Relaxed structures: Pb4Sn3S4Se3

In Pb4Sn3S4Se3, one Se atom in 9 (site 1 of 3) was replaced by P or As. All runs used one cell of 42 atoms, in which the atoms and the lattice relaxed.

P substituting for Se (site 1 of 3) in Pb4Sn3S4Se3 (Cm), 1 in 9, relaxed in PBEsol:
42
Lattice="-3.603 6.2405 0.0345 -3.6481 -6.2666 -0.0182 1.1387 -1.9797 23.7752" pbc="T T T"
S -4.652 -4.156 1.558
S -4.599 -0.008 1.569
S -4.623 4.139 1.587
Pb -2.225 -4.169 3.21
Pb -5.843 -2.093 3.225
Pb -2.207 0.002 3.228
S -3.442 -6.252 4.944
S -3.427 -2.085 4.95
S -3.411 2.085 4.968
Pb -4.647 -4.166 6.617
Pb -1.012 -2.07 6.617
Pb -4.632 0 6.634
Se -2.233 -4.154 8.472
Se -5.851 -2.08 8.492
Se -2.217 0.016 8.49
Sn -3.455 -6.232 10.185
Sn -3.437 -2.063 10.2
Sn -3.426 2.104 10.218
Se -4.66 -4.146 11.904
Se -1.033 -2.043 11.907
Se -4.646 0.031 11.924
Sn -2.259 -4.107 13.663
Sn -5.876 -2.04 13.666
Sn -2.246 0.061 13.68
S -3.47 -6.207 15.158
S -3.465 -2.03 15.176
S -3.441 2.144 15.194
Pb -4.726 -4.032 16.96
Pb -0.959 -2.006 16.953
Pb -4.716 -0.015 16.97
Se -2.272 -4.09 18.683
P -5.889 -2.018 18.711
Se -2.256 0.08 18.7
Sn -3.419 -6.298 20.287
Sn -3.624 -2.008 20.314
Sn -3.383 2.291 20.332
S -4.718 -4.048 21.942
S -1.032 -1.995 21.948
S -4.691 0.053 21.965
Pb -2.281 -4.072 23.581
Pb -5.904 -1.994 23.638
Pb -2.268 0.096 23.599

As substituting for Se (site 1 of 3) in Pb4Sn3S4Se3 (Cm), 1 in 9, relaxed in PBEsol:
42
Lattice="-3.6084 6.2499 0.0325 -3.6506 -6.2743 -0.0172 1.1437 -1.9883 23.8139" pbc="T T T"
S -4.653 -4.166 1.577
S -4.61 -0.006 1.586
S -4.626 4.151 1.602
Pb -2.226 -4.174 3.225
Pb -5.849 -2.095 3.238
Pb -2.209 0.002 3.242
S -3.444 -6.26 4.956
S -3.43 -2.087 4.965
S -3.415 2.088 4.981
Pb -4.651 -4.17 6.627
Pb -1.011 -2.073 6.626
Pb -4.637 0 6.642
Se -2.234 -4.16 8.482
Se -5.856 -2.084 8.5
Se -2.219 0.015 8.499
Sn -3.456 -6.241 10.191
Sn -3.439 -2.067 10.206
Sn -3.43 2.105 10.222
Se -4.661 -4.155 11.909
Se -1.033 -2.048 11.915
Se -4.649 0.03 11.931
Sn -2.258 -4.118 13.66
Sn -5.88 -2.045 13.678
Sn -2.244 0.057 13.676
S -3.46 -6.236 15.16
S -3.484 -2.036 15.178
S -3.435 2.159 15.195
Pb -0.996 -2.015 16.945
Pb -4.708 -4.076 16.955
Pb -4.698 0.014 16.961
Se -2.272 -4.1 18.722
As -5.892 -2.024 18.723
Se -2.254 0.077 18.738
Sn -3.443 -6.267 20.356
Sn -3.572 -2.016 20.382
Sn -3.41 2.244 20.399
S -4.718 -4.059 21.999
S -1.039 -2.005 22.008
S -4.686 0.056 22.024
Pb -2.28 -4.083 23.644
Pb -5.907 -2.001 23.684
Pb -2.266 0.091 23.661
